Cubic Cr8Fe15C6 from first principles

The starting structure is that of Fe23B6 (Fm-3m), with the Fe on one of its sites replaced by Cr, and B replaced by C.

Method
VASP relaxed the atoms and the lattice in PBE, with PBE PAW potentials (C, Cr_pv, Fe_pv), a 520 eV cutoff, Gaussian smearing of 0.1 eV and 5×5×5 k-points along the computed cell's own vectors. The spins are collinear and spin–orbit coupling is left out, so no moment has an orbital part. An atom's moment is the part within a sphere round it, so the atoms' moments needn't add up to the cell's. In a test, such moments on V to Ni lay typically 0.2 to 0.4 μB from measured ordered moments.

Computing times, on virtual CPUs of a shared Intel Xeon server
Method | k-points | Work | Runs | Total CPU time
PBE (VASP) | 5×5×5 | 1 cell of 29 atoms, relaxed | 2 | 1.8 h
A total includes any relaxation, mostly from another method's geometry, and further runs for band edges, spin states, other properties or references, whose cells and meshes can differ.

The PBE formation energy is against the pure elements, each relaxed by the same method, and has no fitted corrections. In a test on known compounds, such values lay typically 0.05 eV per atom from measured enthalpies, and over 0.18 in one case of ten. It doesn't show whether the crystal is stable against other compounds.

Structure
The crystal is cubic (Fm-3m). Its 29-atom cell in POSCAR format:
Cr8Fe15C6
1.0
0 5.2274 5.2274
5.2274 0 5.2274
5.2274 5.2274 0
C Cr Fe
6 8 15
Direct
0.2799 0.7201 0.2799
0.2799 0.7201 0.7201
0.7201 0.2799 0.2799
0.7201 0.7201 0.2799
0.2799 0.2799 0.7201
0.7201 0.2799 0.7201
0.3793 0.3793 0.3793
0.138 0.6207 0.6207
0.6207 0.138 0.6207
0.6207 0.6207 0.138
0.3793 0.862 0.3793
0.3793 0.3793 0.862
0.862 0.3793 0.3793
0.6207 0.6207 0.6207
0 0 0
0.25 0.25 0.25
0.75 0.75 0.75
0 0.3372 0
0.3372 0 0
0 0.3372 0.6628
0.6628 0 0.3372
0.3372 0 0.6628
0 0 0.3372
0.6628 0.3372 0
0 0.6628 0.3372
0 0 0.6628
0.3372 0.6628 0
0.6628 0 0
0 0.6628 0

Spin moments in μB, in the same order of atoms:
PBE: −0.03 −0.03 −0.03 −0.03 −0.03 −0.03 −0.30 −0.30 −0.30 −0.30 −0.30 −0.30 −0.30 −0.30 1.99 1.76 1.76 1.91 1.91 1.91 1.91 1.91 1.91 1.91 1.91 1.91 1.91 1.91 1.91

Results
Net spin moment of the 29-atom cell: PBE gives 25.44 μB
Formation energy: PBE gives −0.008 eV/atom
Volume: PBE gives 9.85 Å³ per atom

In PBE the state given has antiparallel spins that don't cancel, and no gap or one of under 0.1 eV. Its spins started with sizes of 3 μB on Cr and 3 μB on Fe. The crystal was relaxed from a start with parallel spins. No other order was tried, so the true one is left open. The relaxation kept the symmetry of the atoms and their starting spins. Any distortions of under 0.02 Å were then averaged out.